Orthorhombic Sc8BiSb3S4 from first principles

Sc8BiSb3S4 was built from Sc2SbSe (Pmmn) by replacing Se by S, then replacing 25% of the Sb by Bi in an ordered pattern.

Method
Structure relaxed by r2SCAN in a DFT program. Relaxed separately: the hybrid HSE06 and PBEsol.

Computing times, on virtual CPUs of a shared AMD EPYC server
Method | k-points | One run
r2SCAN | 5×5×5 | 3 min on 1 CPU
PBEsol | 5×5×5 | 2.2 min on 1 CPU
r2SCAN+SOC | 5×5×5 | 4.9 min on 4 CPUs
HSE06 | 5×5×5 | 1.7 min on 16 CPUs
One run is the wall time to compute the 16-atom cell from scratch, at fixed geometry with those k-points, plus any analysis of its bands, orbitals and charges, which differs between methods.

The formation energy's elemental references include the S8 molecule. HSE06 tends to make a metal's bands too wide and its moments too large, so a GGA is often nearer to measurement. The density of states is a broadened average over interpolated bands, and can be 20% or more from the value at the Fermi level itself.

Structure
The crystal is orthorhombic (Fmm2). Its primitive cell in POSCAR format:
Sc8BiSb3S4
1.0
-3.9128 6.5456 0
-3.9128 -6.5456 0
3.9128 0 6.8957
Sc S Bi Sb
8 4 1 3
Direct
0.49 0.7355 0.2255
0.9867 0.2343 0.221
0.5139 0.7699 0.7772
0.0073 0.2633 0.7772
0.2343 0.9867 0.221
0.7355 0.49 0.2255
0.2633 0.0073 0.7772
0.7699 0.5139 0.7772
0.7099 0.2121 0.9221
0.2121 0.7099 0.9221
0.7893 0.7893 0.0777
0.2884 0.2884 0.0777
0.2896 0.2896 0.5791
0.7905 0.7905 0.581
0.2096 0.7096 0.4193
0.7096 0.2096 0.4193

Properties
Property | r2SCAN | HSE06 | PBEsol
Formation energy (eV/atom) | −1.521 | −1.469 | −1.390
Volume per atom (Å³) | 22.08 | 21.89 | 21.19
Density of states within 0.4 eV of E_F (states/eV per atom) | 0.47 | 0.38 | 0.52

It has no band gap in r2SCAN, and the states at the Fermi level are mainly Sc d. It has none in HSE06 either.

Stability
At 0 K, PBEsol finds no imaginary vibration at the zone centre.